Relaxed structures: HfTi2C2

In HfTi2C2, every Ti atom was replaced by Al, V or Zr. Each began in the structure of HfTi2C2, and the atoms and the lattice relaxed within its symmetry.

HfTi2C2 (P3m1), unstable to distortion according to a learned potential, relaxed in PBEsol (GPAW):
{"group": "P3m1", "cell": {"a": 3.13, "c": 15.42}, "sites": [["C", "1a", 0, 0, 0.5978], ["C", "1a", 0, 0, 0.914], ["C", "1c", "2/3", "1/3", 0.0791], ["C", "1c", "2/3", "1/3", 0.4145], ["Hf", "1a", 0, 0, 0.3357], ["Hf", "1b", "1/3", "2/3", 0.5047], ["Ti", "1a", 0, 0, 0.1457], ["Ti", "1b", "1/3", "2/3", 0.9968], ["Ti", "1c", "2/3", "1/3", 0.6641], ["Ti", "1c", "2/3", "1/3", 0.8475]]}

HfV2C2 (P3m1), held on the lattice of HfTi2C2, spin-polarized, relaxed in PBEsol (GPAW):
{"group": "P3m1", "cell": {"a": 3.13, "c": 15.42}, "sites": [["C", "1a", 0, 0, 0.6127], ["C", "1a", 0, 0, 0.9072], ["C", "1c", "2/3", "1/3", 0.0693], ["C", "1c", "2/3", "1/3", 0.4211], ["Hf", "1a", 0, 0, 0.3387], ["Hf", "1b", "1/3", "2/3", 0.5135], ["V", "1a", 0, 0, 0.129], ["V", "1b", "1/3", "2/3", 0.9877], ["V", "1c", "2/3", "1/3", 0.6745], ["V", "1c", "2/3", "1/3", 0.8463]]}
